Relaxed structures from a DFT study of Li on B's site in BN (P63/mmc)

They can include metastable forms and reference structures, such as a clean host or a free molecule. Learned potentials proposed many of the starting structures, and made any amorphous part.

A periodic cell (B47LiN48, charge -2), relaxed in r2SCAN+rVV10 with forces of up to 0.14 eV/Å left:
96
Lattice="3.7508 -6.4965 6.5286 -7.5016 0 6.5286 -5.001 -8.662 0" pbc="T T T"
N -2.515 -1.458 1.525
B -1.266 -0.684 1.49
N -3.752 -3.594 1.571
N -1.255 -3.611 1.605
B -2.512 -2.886 1.565
B -0.007 -2.869 1.605
N 0.004 -1.439 1.625
B -1.281 -5.061 1.677
B -3.713 -9.373 1.763
N -2.512 -5.78 1.836
B -2.506 -7.263 1.861
B -3.8 -5.037 1.862
N -3.604 -8.051 2.159
N -5.029 -5.593 2.174
Li -5.17 -7.319 2.588
B -3.744 -7.944 4.807
N -5.006 -7.22 4.819
B -5.001 -5.766 4.812
B -3.747 -12.272 4.91
N -4.998 -11.549 4.899
N -2.497 -11.55 4.912
B -7.501 -10.106 4.875
B -4.995 -10.106 4.892
B -2.5 -10.106 4.905
N -8.75 -9.382 4.876
N -6.25 -9.385 4.889
N -3.749 -9.388 4.907
N -1.249 -9.381 4.882
B -8.752 -7.938 4.896
B -6.254 -7.942 4.885
B -1.25 -7.936 4.886
N -7.501 -7.216 4.902
N -2.496 -7.215 4.896
N 0.003 -7.215 4.886
B -7.5 -5.771 4.906
B -2.499 -5.774 4.888
B 0.005 -5.771 4.898
N -1.246 -5.05 4.903
N 1.254 -5.051 4.897
N -6.255 -5.049 4.916
N -3.746 -5.049 4.9
B -6.251 -3.61 4.895
B -3.749 -3.611 4.881
B -1.246 -3.609 4.892
N -5 -2.887 4.877
N -2.497 -2.886 4.881
B -5 -1.443 4.884
N -2.568 -14.468 7.871
B -3.732 -13.742 8.035
N -6.251 -12.27 8.108
B -7.495 -11.554 8.088
B -4.979 -11.559 8.128
N -9.976 -10.136 8.06
N -7.489 -10.112 8.076
N -5.001 -10.104 8.107
N -2.516 -10.069 8.058
B -8.744 -9.389 8.084
B -6.244 -9.386 8.09
B -3.754 -9.372 8.066
B -1.252 -9.376 8.073
N -8.725 -7.947 8.11
N -6.246 -7.94 8.083
N -3.759 -7.927 8.076
N -1.261 -7.929 8.057
B -7.501 -7.22 8.107
B -5.004 -7.213 8.093
B -2.505 -7.214 8.079
B -0.001 -7.215 8.058
N -5.012 -5.772 8.11
N -2.514 -5.773 8.109
N -0.032 -5.773 8.079
B -3.758 -5.057 8.104
B -1.258 -5.054 8.107
B -6.266 -5.048 8.128
N -6.253 -3.611 8.128
N -3.744 -3.62 8.084
B -4.995 -2.896 8.079
N -3.745 -12.267 8.175
N -7.509 -5.774 8.15
B -2.472 -11.518 8.303
B -7.503 -14.434 11.442
N -8.748 -13.712 11.429
N -6.25 -13.714 11.434
B -8.749 -12.273 11.45
B -6.251 -12.27 11.443
N -7.499 -11.547 11.434
N -5.002 -11.547 11.439
B -7.502 -10.104 11.425
B -5 -10.104 11.427
N -6.249 -9.382 11.411
N -3.75 -9.381 11.424
B -6.248 -7.937 11.418
B -3.749 -7.936 11.427
N -4.998 -7.218 11.416
N -2.497 -7.217 11.422
B -4.996 -5.772 11.465

A periodic cell (B47LiN48, net moment 2 μB), relaxed in r2SCAN+rVV10 with forces of up to 0.11 eV/Å left:
96
Lattice="3.7508 -6.4965 6.5286 -7.5016 0 6.5286 -5.001 -8.662 0" pbc="T T T"
N -2.489 -5.77 1.544
B -3.745 -5.057 1.55
N 0.003 -1.458 1.533
B -1.243 -0.726 1.528
B -3.758 -9.388 1.592
N -6.323 -7.978 1.58
B -2.502 -7.21 1.597
N -5.005 -5.693 1.628
B -1.244 -5.052 1.568
N -3.75 -3.602 1.568
N -1.247 -3.612 1.562
B -2.497 -2.889 1.565
B 0.002 -2.894 1.564
N -2.507 -1.448 1.558
N -3.684 -7.98 1.735
Li -5.065 -7.203 2.854
B -3.749 -12.272 4.887
N -5 -11.549 4.895
N -2.499 -11.55 4.887
B -7.504 -10.107 4.916
B -5 -10.109 4.93
B -2.496 -10.109 4.907
N -8.751 -9.384 4.904
N -6.251 -9.385 4.947
N -3.749 -9.385 4.941
N -1.248 -9.384 4.892
B -8.757 -7.941 4.914
B -1.246 -7.942 4.902
N -7.502 -7.218 4.946
N -5.001 -7.218 4.931
N -2.498 -7.218 4.941
N 0.002 -7.218 4.88
B -7.504 -5.773 4.929
B -2.497 -5.774 4.93
B 0.002 -5.775 4.883
N -6.251 -5.051 4.942
N -3.749 -5.052 4.947
N -1.249 -5.052 4.896
N 1.251 -5.052 4.875
B -6.252 -3.605 4.906
B -3.751 -3.606 4.915
B -1.249 -3.609 4.896
N -5 -2.887 4.901
N -2.5 -2.887 4.902
B -5.003 -1.442 4.892
B -6.263 -7.947 4.972
B -3.738 -7.948 4.957
B -5 -5.76 4.968
B -3.755 -13.704 8.065
N -6.259 -12.267 8.138
N -3.768 -12.261 8.063
B -2.512 -11.55 8.083
B -5.01 -11.545 8.114
N -9.999 -10.113 8.137
N -5.008 -10.102 8.144
N -2.508 -10.095 8.116
B -3.758 -9.381 8.141
B -1.252 -9.383 8.118
N -8.745 -7.94 8.139
N -1.254 -7.938 8.133
B -7.499 -7.216 8.147
B -0.002 -7.217 8.109
N -7.497 -5.775 8.133
N -0.013 -5.774 8.104
B -6.25 -5.053 8.147
B -1.256 -5.048 8.135
N -6.249 -3.613 8.132
B -5.001 -2.892 8.145
B -7.506 -11.547 8.154
N -7.504 -10.104 8.154
B -8.754 -9.383 8.151
B -6.255 -9.381 8.156
N -6.251 -7.939 8.158
N -3.753 -7.938 8.158
B -5.001 -7.217 8.167
B -2.501 -7.217 8.152
N -5.001 -5.776 8.162
N -2.504 -5.774 8.157
B -3.752 -5.053 8.164
N -3.751 -3.611 8.159
B -7.504 -14.436 11.41
N -8.751 -13.715 11.39
N -6.251 -13.715 11.419
B -8.751 -12.274 11.411
B -6.252 -12.272 11.415
N -7.5 -11.55 11.405
N -4.999 -11.55 11.419
B -7.5 -10.107 11.406
B -5 -10.105 11.407
N -6.25 -9.384 11.398
N -3.75 -9.384 11.408
B -6.249 -7.94 11.4
B -3.751 -7.939 11.404
N -5 -7.218 11.396
N -2.5 -7.218 11.408
B -4.999 -5.774 11.405

A periodic cell (B47LiN48, charge +2), relaxed in r2SCAN+rVV10 with forces of up to 0.17 eV/Å left:
96
Lattice="3.7508 -6.4965 6.5286 -7.5016 0 6.5286 -5.001 -8.662 0" pbc="T T T"
N -3.684 -7.999 1.488
N -5.01 -5.672 1.517
N -6.319 -7.986 1.582
B -3.756 -9.4 1.709
B -2.508 -7.216 1.694
N -2.497 -5.775 1.734
B -3.745 -5.058 1.714
B -1.246 -5.06 1.707
N -3.747 -3.6 1.705
N -1.247 -3.618 1.704
B -2.486 -2.893 1.696
B 0.006 -2.902 1.716
N -2.499 -1.446 1.719
B -1.228 -0.729 1.75
N 0.003 -1.465 1.767
N -2.501 -11.548 4.825
N 1.249 -5.053 4.83
B -3.753 -12.27 4.85
N -5 -11.55 4.905
B -7.5 -10.107 4.916
B -5.001 -10.106 4.91
B -2.502 -10.102 4.87
N -8.75 -9.384 4.889
N -6.25 -9.384 4.916
N -3.751 -9.384 4.897
N -1.25 -9.384 4.882
B -8.747 -7.942 4.868
B -6.249 -7.939 4.909
B -3.753 -7.94 4.91
B -1.25 -7.94 4.898
N -7.501 -7.218 4.893
N -5 -7.219 4.916
N -2.5 -7.219 4.909
N 0.001 -7.218 4.886
B -7.502 -5.775 4.893
B -5 -5.777 4.908
B -2.501 -5.775 4.914
B -0.003 -5.777 4.88
N -6.25 -5.053 4.902
N -3.75 -5.053 4.909
N -1.25 -5.053 4.914
B -6.252 -3.61 4.892
B -3.75 -3.611 4.913
B -1.25 -3.61 4.92
N -5 -2.888 4.891
N -2.499 -2.888 4.928
B -4.997 -1.446 4.865
Li -1.268 -13.712 6.87
N -3.75 -7.935 8.145
B -5.001 -7.219 8.144
N -4.999 -5.777 8.143
B -3.749 -5.056 8.144
B -3.744 -13.694 8.247
N -6.255 -12.267 8.188
B -7.505 -11.548 8.172
B -5.009 -11.54 8.218
B -2.514 -11.541 8.236
N -9.998 -10.118 8.216
N -7.506 -10.105 8.177
N -5.005 -10.099 8.179
N -2.504 -10.088 8.219
B -8.752 -9.386 8.191
B -6.255 -9.38 8.173
B -3.76 -9.375 8.173
B -1.247 -9.378 8.207
N -8.752 -7.945 8.216
N -6.253 -7.941 8.165
N -1.245 -7.936 8.19
B -7.501 -7.219 8.191
B -2.5 -7.215 8.165
B 0.006 -7.213 8.207
N -7.501 -5.779 8.198
N -2.498 -5.775 8.163
N 0 -5.772 8.208
B -6.248 -5.061 8.172
B -1.25 -5.045 8.184
N -6.249 -3.619 8.188
N -3.75 -3.613 8.154
B -5.001 -2.901 8.175
N -3.762 -12.258 8.277
B -7.491 -14.444 11.307
N -8.752 -13.714 11.328
N -6.249 -13.715 11.346
B -8.753 -12.258 11.312
N -7.5 -11.548 11.348
N -5.001 -7.219 11.344
N -2.499 -7.22 11.34
B -5.012 -5.782 11.309
B -6.248 -12.269 11.364
N -5.001 -11.549 11.411
B -7.502 -10.102 11.392
B -5 -10.106 11.412
N -6.25 -9.384 11.411
N -3.75 -9.383 11.411
B -6.253 -7.941 11.392
B -3.751 -7.944 11.359

A periodic cell (B47LiN48, charge -1, net moment 1 μB), relaxed in r2SCAN+rVV10 with forces of up to 0.24 eV/Å left:
96
Lattice="3.7508 -6.4965 6.5286 -7.5016 0 6.5286 -5.001 -8.662 0" pbc="T T T"
N -2.499 -1.442 1.541
B -1.224 -0.727 1.517
B -3.721 -9.405 1.644
B -1.283 -5.071 1.632
N -3.75 -3.586 1.579
N -1.259 -3.623 1.59
B -2.504 -2.884 1.568
B -0.005 -2.904 1.582
N 0.014 -1.475 1.563
B -2.537 -7.253 1.696
N -2.527 -5.786 1.702
B -3.803 -5.05 1.724
N -3.685 -8.039 1.837
N -5.042 -5.656 1.925
Li -5.067 -7.271 2.756
B -3.748 -12.271 4.892
N -5 -11.549 4.894
N -2.499 -11.549 4.896
B -7.504 -10.107 4.899
B -4.999 -10.108 4.917
B -2.498 -10.108 4.91
N -8.751 -9.383 4.893
N -6.251 -9.384 4.925
N -3.75 -9.385 4.936
N -1.25 -9.383 4.891
B -8.756 -7.94 4.911
B -6.261 -7.945 4.947
B -3.741 -7.946 4.925
B -1.249 -7.94 4.895
N -7.502 -7.217 4.934
N -5.002 -7.219 4.896
N -2.499 -7.217 4.93
N 0.001 -7.218 4.875
B -7.504 -5.771 4.929
B -5.002 -5.762 4.925
B -2.499 -5.773 4.914
B 0.002 -5.774 4.879
N -6.254 -5.05 4.948
N -3.749 -5.051 4.94
N -1.249 -5.052 4.892
N 1.251 -5.052 4.876
B -6.252 -3.607 4.907
B -3.751 -3.608 4.903
B -1.249 -3.609 4.889
N -5.001 -2.887 4.894
N -2.5 -2.887 4.892
B -5.003 -1.443 4.889
N -2.577 -14.485 8.015
B -3.732 -13.683 8.069
N -6.249 -12.266 8.123
N -3.752 -12.237 8.13
B -7.496 -11.552 8.126
B -4.995 -11.539 8.124
N -9.976 -10.151 8.097
N -7.495 -10.111 8.123
N -5.002 -10.091 8.127
N -2.519 -10.051 8.093
B -8.75 -9.393 8.118
B -6.251 -9.382 8.13
B -3.757 -9.355 8.107
B -1.249 -9.367 8.103
N -8.745 -7.951 8.122
N -6.252 -7.939 8.131
N -3.756 -7.914 8.121
N -1.247 -7.921 8.099
B -7.511 -7.225 8.135
B -5.008 -7.21 8.138
B -2.495 -7.208 8.12
B 0.009 -7.206 8.085
N -7.515 -5.782 8.149
N -5.005 -5.773 8.143
N -2.497 -5.769 8.135
N 0.001 -5.763 8.093
B -6.264 -5.062 8.143
B -3.748 -5.059 8.14
B -1.243 -5.046 8.122
N -6.25 -3.627 8.13
N -3.741 -3.624 8.128
B -4.992 -2.912 8.115
B -2.482 -11.502 8.216
B -7.504 -14.435 11.428
N -8.751 -13.714 11.405
N -6.251 -13.714 11.429
B -8.751 -12.274 11.431
B -6.253 -12.271 11.433
N -7.501 -11.548 11.421
N -5.002 -11.548 11.434
B -7.501 -10.106 11.417
B -5.001 -10.104 11.418
N -6.251 -9.383 11.402
N -3.75 -9.383 11.415
B -6.249 -7.939 11.4
B -3.75 -7.938 11.41
N -5 -7.217 11.396
N -2.5 -7.218 11.411
B -4.998 -5.772 11.416

A periodic cell (B47LiN48, charge -2), relaxed in r2SCAN+rVV10 with forces of up to 0.23 eV/Å left:
96
Lattice="3.7508 -6.4965 6.5286 -7.5016 0 6.5286 -5.001 -8.662 0" pbc="T T T"
N -3.69 -8.039 1.326
N -2.505 -5.8 1.507
N -3.744 -3.592 1.493
B -3.726 -9.388 1.609
B -3.787 -5.06 1.552
B -1.272 -5.079 1.575
N -1.254 -3.623 1.624
B -2.502 -2.89 1.553
N -2.506 -1.452 1.617
N -5.009 -5.684 1.704
B -0.014 -2.881 1.708
N -0.014 -1.442 1.829
B -1.294 -0.739 1.998
Li -4.828 -7.261 2.487
N -6.479 -8.091 2.59
B -6.308 -7.98 4.239
N -5.005 -7.231 4.605
N -7.535 -7.224 4.746
N -8.774 -9.397 4.841
N -6.273 -9.416 4.763
B -3.78 -7.949 4.795
B -7.524 -5.804 4.838
B -5.022 -5.802 4.764
N -6.271 -5.069 4.834
B -7.512 -10.116 4.857
B -5.039 -10.117 4.865
B -2.531 -10.117 4.909
N -3.776 -9.397 4.853
N -1.276 -9.396 4.911
B -1.276 -7.954 4.913
B -8.764 -7.943 4.852
N -2.521 -7.229 4.894
N -0.022 -7.233 4.937
B -2.524 -5.786 4.904
N -3.773 -5.069 4.893
B -6.272 -3.631 4.881
B -3.773 -3.627 4.911
N -5.023 -2.902 4.891
N -2.524 -2.905 4.945
B -5.019 -1.455 4.885
B -3.772 -12.284 4.976
N -5.023 -11.568 4.972
N -2.524 -11.562 4.954
B -0.021 -5.789 4.956
N -1.269 -5.068 4.951
N 1.229 -5.069 4.976
B -1.273 -3.622 4.958
B -10.03 -7.283 7.98
N -2.519 -10.087 8.126
B -3.753 -9.385 8.138
B -1.254 -9.392 8.069
N -8.729 -7.964 8.108
N -3.76 -7.94 8.109
N -1.256 -7.942 8.071
B -7.497 -7.245 8.124
B -5.007 -7.227 8.129
B -2.504 -7.229 8.095
B -0.005 -7.228 8.145
N -7.505 -5.797 8.129
N -5.015 -5.785 8.143
N -2.51 -5.788 8.11
B -3.758 -5.073 8.148
N -6.249 -12.292 8.208
B -7.495 -11.571 8.194
N -9.975 -10.155 8.227
N -7.49 -10.132 8.186
N -4.994 -10.127 8.181
B -8.743 -9.404 8.163
B -6.242 -9.408 8.163
N -6.242 -7.962 8.153
N -0.012 -5.785 8.187
B -6.27 -5.06 8.156
B -1.254 -5.071 8.155
N -6.259 -3.619 8.199
N -3.743 -3.637 8.19
B -4.995 -2.914 8.219
B -4.984 -11.58 8.252
B -2.47 -11.55 8.261
N -3.75 -12.299 8.398
B -3.777 -13.757 8.559
N -3.771 -9.397 11.443
N -2.524 -7.235 11.434
B -7.523 -14.449 11.503
N -8.775 -13.726 11.476
N -6.274 -13.728 11.456
B -8.774 -12.285 11.5
B -6.273 -12.288 11.473
N -7.523 -11.561 11.47
N -5.024 -11.561 11.456
B -7.528 -10.121 11.464
B -5.021 -10.124 11.457
N -6.273 -9.4 11.457
B -6.274 -7.957 11.469
B -3.772 -7.952 11.457
N -5.027 -7.231 11.473
B -5.017 -5.785 11.494

A periodic cell (B47LiN48, charge -1, net moment 1 μB), relaxed in r2SCAN+rVV10 with forces of up to 0.15 eV/Å left:
96
Lattice="3.7508 -6.4965 6.5286 -7.5016 0 6.5286 -5.001 -8.662 0" pbc="T T T"
B -3.743 -5.067 1.45
N -3.678 -7.966 1.464
N -2.476 -5.774 1.454
N -4.978 -5.728 1.464
N -3.746 -3.613 1.517
B -3.777 -9.364 1.634
B -1.24 -5.056 1.551
N -1.247 -3.611 1.627
B -2.502 -2.895 1.595
B -0.009 -2.871 1.696
N -2.518 -1.461 1.695
N -0.028 -1.427 1.825
B -1.305 -0.734 2.038
N -6.445 -8.066 2.596
Li -4.821 -7.134 2.697
B -6.306 -7.978 4.293
N -5.012 -7.229 4.677
N -8.773 -9.399 4.846
N -6.274 -9.417 4.768
B -3.779 -7.954 4.85
B -8.769 -7.947 4.843
N -7.537 -7.226 4.753
B -7.528 -5.803 4.842
B -5.024 -5.798 4.846
N -2.525 -11.564 4.923
B -7.514 -10.121 4.863
B -5.038 -10.119 4.87
B -2.528 -10.12 4.906
N -3.775 -9.399 4.87
N -1.274 -9.398 4.911
B -1.273 -7.956 4.935
N -2.523 -7.234 4.939
N -0.021 -7.234 4.945
N -6.272 -5.07 4.856
N -3.772 -5.071 4.944
B -6.271 -3.629 4.896
B -3.772 -3.626 4.944
N -5.022 -2.904 4.909
B -5.018 -1.457 4.892
B -3.774 -12.286 4.954
N -5.023 -11.568 4.965
B -2.522 -5.791 4.953
B -0.02 -5.79 4.962
N -1.27 -5.071 4.969
N 1.23 -5.069 4.957
B -1.272 -3.626 4.967
N -2.522 -2.907 4.957
B -9.989 -7.226 7.982
N -10.01 -10.113 8.143
N -7.503 -10.127 8.142
N -2.508 -10.14 8.121
B -8.755 -9.395 8.106
B -6.248 -9.412 8.137
B -3.753 -9.417 8.145
B -1.258 -9.414 8.089
N -8.729 -7.954 8.062
N -6.245 -7.965 8.134
N -3.76 -7.967 8.133
N -1.27 -7.967 8.126
B -7.488 -7.232 8.095
B -5.004 -7.237 8.135
B -2.514 -7.242 8.132
N -7.493 -5.785 8.114
N -5.006 -5.788 8.142
N -2.513 -5.796 8.139
B -6.253 -5.056 8.142
B -3.757 -5.067 8.149
N -6.256 -12.296 8.206
B -7.504 -11.568 8.168
B -4.99 -11.594 8.232
B -2.491 -11.612 8.153
N -5 -10.144 8.165
B -0.022 -7.248 8.209
N -0.023 -5.806 8.242
B -1.26 -5.078 8.179
N -6.26 -3.609 8.17
N -3.758 -3.623 8.161
B -5.008 -2.89 8.166
N -3.746 -12.332 8.345
B -3.784 -13.781 8.571
N -8.775 -13.73 11.44
N -6.277 -13.728 11.441
B -6.275 -12.286 11.442
N -7.526 -11.562 11.434
N -5.025 -11.562 11.441
B -7.525 -10.121 11.442
B -5.022 -10.123 11.445
N -6.273 -9.398 11.447
N -3.771 -9.4 11.438
B -3.77 -7.956 11.446
N -2.522 -7.234 11.433
B -7.524 -14.45 11.459
B -8.776 -12.287 11.459
B -6.271 -7.955 11.463
N -5.021 -7.234 11.46
B -5.02 -5.789 11.463

A periodic cell (B99LiN100, charge -2), relaxed in r2SCAN+rVV10:
200
Lattice="12.5026 0 0 6.2513 10.8276 0 0 0 13.0573" pbc="T T T"
N 1.334 0.648 1.314
B 2.495 1.401 1.44
N 2.514 2.881 1.494
N 13.78 5.086 1.51
B 15.021 5.785 1.532
N 15.025 7.23 1.528
B 13.772 7.943 1.545
N 3.795 0.714 1.557
N 6.277 0.72 1.577
N 8.764 0.721 1.642
B 5.022 1.438 1.577
B 7.524 1.443 1.609
N 5.02 2.886 1.581
B 3.748 3.595 1.55
B 6.266 3.606 1.626
B 13.733 3.616 1.551
N 3.768 5.053 1.567
N 6.268 5.053 1.638
N 11.253 5.082 1.605
B 5.014 5.774 1.616
B 7.52 5.776 1.65
B 10.018 5.782 1.636
B 12.517 5.779 1.558
N 5.019 7.22 1.637
N 10.021 7.221 1.635
N 12.522 7.229 1.563
B 11.272 7.942 1.604
B 16.274 7.947 1.576
N 11.28 9.382 1.6
N 13.771 9.385 1.554
N 16.266 9.381 1.619
B 7.539 10.129 1.596
B 10.023 10.102 1.603
B 12.523 10.106 1.576
B 15.019 10.105 1.613
N 7.519 2.887 1.657
N 12.513 2.989 1.69
B 8.785 3.594 1.719
B 11.3 3.619 1.727
N 8.768 5.049 1.657
N 7.515 7.221 1.661
B 8.774 7.939 1.667
B 6.264 7.963 1.702
N 8.788 9.359 1.66
N 6.255 9.4 1.81
N 10.02 2.871 1.863
B 9.995 1.412 2.023
B 17.481 10.1 1.996
Li 12.692 1.416 2.477
N 11.042 0.583 2.591
B 11.217 0.698 4.236
N 12.518 1.448 4.601
N 9.987 1.451 4.748
B 1.239 0.728 4.786
B 8.761 0.733 4.841
B 9.999 2.872 4.835
B 12.503 2.875 4.753
N 11.251 3.606 4.835
B 6.235 9.389 4.845
B 16.266 9.387 4.843
N 7.498 10.106 4.847
N 15.002 10.106 4.836
N 17.502 10.088 4.758
B 3.745 0.724 4.891
B 6.25 0.724 4.906
N 2.499 1.445 4.891
N 4.998 1.444 4.91
N 7.496 1.445 4.929
B 2.497 2.887 4.877
B 4.998 2.888 4.906
B 7.5 2.888 4.927
N 3.749 3.61 4.903
N 6.247 3.61 4.927
N 8.747 3.61 4.939
N 13.752 3.608 4.879
B 8.749 5.049 4.926
B 11.25 5.042 4.869
B 13.75 5.047 4.88
B 3.748 5.052 4.904
B 6.248 5.053 4.926
N 4.998 5.772 4.928
N 7.498 5.774 4.941
N 9.999 5.773 4.91
N 12.5 5.773 4.879
N 15 5.773 4.904
B 4.999 7.219 4.929
B 7.496 7.219 4.93
B 9.998 7.216 4.896
B 12.5 7.216 4.875
B 15.002 7.218 4.902
N 6.248 7.936 4.945
N 8.748 7.94 4.915
N 11.249 7.94 4.884
N 13.75 7.94 4.883
N 16.25 7.936 4.929
B 8.742 9.388 4.878
B 11.249 9.385 4.882
B 13.757 9.388 4.866
N 9.999 10.106 4.893
N 12.5 10.106 4.888
N 1.268 0.717 8.133
N 3.768 0.717 8.149
N 8.769 0.717 8.142
N 11.27 0.717 8.137
B 2.516 1.438 8.141
B 7.52 1.438 8.149
B 10.021 1.438 8.131
B 12.519 1.438 8.13
N 2.518 2.882 8.145
N 10.02 2.883 8.145
N 12.52 2.882 8.134
B 11.27 3.603 8.138
B 13.769 3.603 8.139
N 11.27 5.048 8.149
N 13.771 5.048 8.146
B 12.52 5.769 8.146
N 12.52 7.214 8.149
B 13.771 7.936 8.146
B 16.271 7.937 8.146
N 6.269 9.379 8.143
N 8.769 9.379 8.15
N 13.771 9.379 8.145
N 16.271 9.379 8.14
B 7.518 10.102 8.139
B 10.019 10.101 8.148
B 12.52 10.101 8.147
B 15.022 10.102 8.138
B 17.521 10.103 8.13
N 6.269 0.717 8.153
B 5.018 1.438 8.153
N 5.019 2.882 8.159
N 7.519 2.882 8.161
B 3.767 3.604 8.153
B 6.269 3.604 8.162
B 8.771 3.604 8.154
N 3.768 5.048 8.157
N 6.269 5.048 8.167
N 8.77 5.048 8.164
B 5.018 5.771 8.16
B 7.52 5.77 8.164
B 10.021 5.769 8.155
B 15.02 5.77 8.15
N 5.019 7.214 8.158
N 7.52 7.214 8.163
N 10.02 7.214 8.157
N 15.021 7.214 8.15
B 6.269 7.937 8.152
B 8.77 7.936 8.155
B 11.27 7.935 8.15
N 11.27 9.379 8.15
B 3.746 0.725 11.417
B 6.25 0.724 11.42
N 2.5 1.446 11.419
N 5.001 1.446 11.403
N 7.501 1.445 11.435
B 2.498 2.887 11.434
B 4.999 2.889 11.416
B 7.501 2.889 11.445
N 3.751 3.611 11.403
N 6.251 3.611 11.423
N 13.752 3.611 11.432
B 3.75 5.053 11.414
B 6.25 5.054 11.432
B 8.751 5.054 11.45
B 11.252 5.051 11.447
B 13.752 5.051 11.427
N 5.001 5.776 11.417
N 7.5 5.776 11.435
N 10 5.776 11.433
N 12.501 5.776 11.414
N 15.003 5.776 11.401
B 5.001 7.221 11.432
B 7.5 7.22 11.439
B 10 7.219 11.427
B 12.502 7.218 11.412
B 15.003 7.219 11.414
N 6.25 7.941 11.436
N 8.75 7.941 11.422
N 11.251 7.941 11.405
N 13.752 7.942 11.401
N 16.253 7.942 11.422
B 8.747 9.387 11.428
B 11.249 9.386 11.411
B 13.753 9.386 11.419
B 16.255 9.387 11.45
N 7.5 10.105 11.43
N 10 10.107 11.407
N 12.502 10.107 11.405
N 15.003 10.108 11.436
B 1.247 0.725 11.487
B 8.754 0.725 11.458
B 11.257 0.727 11.472
N 10.002 1.445 11.471
N 12.5 1.446 11.451
B 10.004 2.889 11.474
B 12.502 2.885 11.479
N 8.751 3.611 11.454
N 11.25 3.611 11.458
B 6.252 9.388 11.452
N 17.503 10.108 11.458
